CoCuZn4Hg4 (Cmm2)

This crystal was modelled from CoCuHg8 (Cmmm; itself made from NiHg4 by substitution) by making a 2 + 2 superlattice of Hg and Zn (001) planes ({110} on the underlying cubic axes).

How was it computed?
Structure relaxed by PBE in a DFT program. Relaxed separately: the machine-learned potential PET-OMat-S and r2SCAN.

Computing times, on virtual CPUs of a shared Intel Xeon (Granite Rapids) server
Method | k-points | One run
PBE | 6×6×4 | 1.8 min on 2 CPUs
r2SCAN | 6×6×4 | 2.2 min on 4 CPUs
PET-OMat-S | n/a | under 1 s on 1 CPU
One run is the wall time to compute the 10-atom cell from scratch, at fixed geometry with those k-points, plus any analysis of its bands, orbitals and charges, which differs between methods.

The density of states is a broadened average over interpolated bands, and can be 20% or more from the value at the Fermi level itself. The properties listed below are for a state with no moment on Co.

Where are the atoms?
data_CoCuZn4Hg4
_symmetry_space_group_name_H-M 'Cmm2'
_symmetry_Int_Tables_number 35
_cell_length_a 6.001
_cell_length_b 8.285
_cell_length_c 8.304
_cell_angle_alpha 90
_cell_angle_beta 90
_cell_angle_gamma 90
loop_
_atom_site_label
_atom_site_fract_x
_atom_site_fract_y
_atom_site_fract_z
Co1 0 0 0.9826
Cu1 0 0.5 0.5135
Zn1 0.25 0.25 0.9775
Zn2 0.2494 0 0.763
Hg1 0.25 0.25 0.5275
Hg2 0.2535 0 0.2339

What does the calculation predict?
Formation energy (eV/atom): PBE gives 0.085, PET-OMat-S gives 0.089, r2SCAN gives 0.114
Volume per atom (Å³): PBE gives 20.64, PET-OMat-S gives 20.76, r2SCAN gives 19.71
Bulk modulus (GPa): PET-OMat-S gives 55
Density of states within 0.4 eV of E_F (states/eV per atom): PBE gives 0.26, r2SCAN gives 0.22

It has no band gap in PBE.

What is known of its stability?
At 0 K, PBE finds no imaginary vibration at the zone centre. In PBE it is unstable against its elements.